Crystal record: Li4Pb2SnGeS4Se4 (P2)

This crystal was modelled from Li2PbSnS2Se2 (C2) by rearranging the S and Se atoms into a pattern of space group P2, then replacing 50% of the Sn by Ge in an ordered pattern.

PBEsol: plane-wave DFT (GPAW), gave the structure
HSE06: hybrid DFT (VASP), at the PBEsol geometry
PET-OMat-S: machine-learned potential, relaxed for itself

Computing times, on virtual CPUs of a shared Intel Xeon server
Method | k-points | One run
PBEsol (GPAW) | 4×4×3 | 3.8 min on 2 CPUs
r2SCAN (VASP) | 4×4×3 | not given
HSE06 (VASP) | 2×2×2 | not given
DD-RSH-CAM (VASP) | 2×2×2 | not given
PET-OMat-S | n/a | under 1 s on 1 CPU
One run is the wall time to compute the 16-atom cell from scratch, at fixed geometry with those k-points, plus any analysis of its bands, orbitals and charges, which differs between methods. One run of DD-RSH-CAM (VASP) leaves out the run for its permittivity.

A machine-learned potential finds that this structure, once disturbed, distorts and gains at least 6 meV per atom. Spin-orbit coupling is left out of the properties listed below, though the crystal holds Pb. The formation energy's elemental references include the S8 molecule.

Property | Method and value
Band gap (eV) | PBEsol gives 1.57, HSE06 gives 2.53
Formation energy (eV/atom) | PBEsol gives −0.770, PET-OMat-S gives −0.777
Volume per atom (Å³) | PBEsol gives 22.43, PET-OMat-S gives 23.85
Harmonic-mean hole mass (m_e) | PBEsol gives 0.56

In PBEsol the gap is indirect; the valence edge is mainly Se p and S p.

At 0 K, PET-OMat-S finds a vibration that is very soft or unstable.

The crystal is monoclinic (P2). Its primitive cell in extended XYZ format, in Å:
16
Lattice="-6.7508 0 -0.0036 0 -6.7619 0 0.0065 0 7.8611" pbc="T T T"
Li -0.102 -0.1 5.805
Li -3.271 -3.275 2.043
Li -6.642 -0.1 2.052
Li -3.474 -3.275 5.814
S -1.306 -1.975 2.682
S -5.438 -1.975 5.175
S -2.046 -1.41 6.441
S -4.698 -1.41 1.417
Se -4.88 -5.342 6.433
Se -1.865 -5.342 1.424
Se -5.349 -4.68 2.598
Se -1.395 -4.68 5.26
Ge 0.003 -3.296 3.931
Sn -3.375 -0.002 -0.002
Pb -3.372 -0.093 3.929
Pb 0 -3.413 0